Relaxed structures: Cd2SnMgO4

Hydrostatic pressure was applied to Cd2SnMgO4. The atoms and the lattice relaxed at each pressure.

Cd2SnMgO4 (P4mm), at 2.5 GPa, relaxed in PBE (GPAW):
{"group": "P4mm", "cell": {"a": 3.966, "c": 7.307}, "sites": [["Cd", "1b", 0.5, 0.5, 0.4058], ["Cd", "1b", 0.5, 0.5, 0.8256], ["Mg", "1a", 0, 0, 0.5674], ["O", "2c", 0, 0.5, 0.5597], ["O", "2c", 0, 0.5, 0.985], ["Sn", "1a", 0, 0, 0.1119]]}

Cd2SnMgO4 (P4mm), at 5 GPa, relaxed in PBE (GPAW):
{"group": "P4mm", "cell": {"a": 3.937, "c": 7.117}, "sites": [["Cd", "1b", 0.5, 0.5, 0.3963], ["Cd", "1b", 0.5, 0.5, 0.8207], ["Mg", "1a", 0, 0, 0.5673], ["O", "2c", 0, 0.5, 0.5607], ["O", "2c", 0, 0.5, 0.9886], ["Sn", "1a", 0, 0, 0.1172]]}

Cd2SnMgO4 (P4mm), at 7.5 GPa, relaxed in PBE (GPAW):
{"group": "P4mm", "cell": {"a": 3.914, "c": 6.976}, "sites": [["Cd", "1b", 0.5, 0.5, 0.3891], ["Cd", "1b", 0.5, 0.5, 0.8172], ["Mg", "1a", 0, 0, 0.5679], ["O", "2c", 0, 0.5, 0.5612], ["O", "2c", 0, 0.5, 0.9911], ["Sn", "1a", 0, 0, 0.1212]]}

Cd2SnMgO4 (P4mm), at 10 GPa, relaxed in PBE (GPAW):
{"group": "P4mm", "cell": {"a": 3.895, "c": 6.861}, "sites": [["Cd", "1b", 0.5, 0.5, 0.3832], ["Cd", "1b", 0.5, 0.5, 0.8146], ["Mg", "1a", 0, 0, 0.5689], ["O", "2c", 0, 0.5, 0.5615], ["O", "2c", 0, 0.5, 0.993], ["Sn", "1a", 0, 0, 0.1244]]}
